Relaxed structures: MoAl2

In MoAl2 at 4 GPa, every Mo atom was replaced by Ti, Ta or W. Each began in the structure of MoAl2, and the atoms and the lattice relaxed at 4 GPa within its symmetry.

TiAl2 (I41/amd), at 4 GPa, relaxed in PBE (VASP):
{"group": "I4_1/amd", "origin": 2, "cell": {"a": 3.921, "c": 24.043}, "sites": [["Al", "8e", 0, 0.25, 0.1249], ["Al", "8e", 0, 0.25, 0.7887], ["Ti", "8e", 0, 0.25, 0.297]]}

TaAl2 (I41/amd), at 4 GPa, relaxed in PBE (VASP):
{"group": "I4_1/amd", "origin": 2, "cell": {"a": 3.926, "c": 24.573}, "sites": [["Al", "8e", 0, 0.25, 0.1257], ["Al", "8e", 0, 0.25, 0.2875], ["Ta", "8e", 0, 0.25, 0.7984]]}

WAl2 (I41/amd), at 4 GPa, relaxed in PBE (VASP):
{"group": "I4_1/amd", "origin": 2, "cell": {"a": 3.929, "c": 23.189}, "sites": [["Al", "8e", 0, 0.25, 0.1235], ["Al", "8e", 0, 0.25, 0.7888], ["W", "8e", 0, 0.25, 0.2963]]}
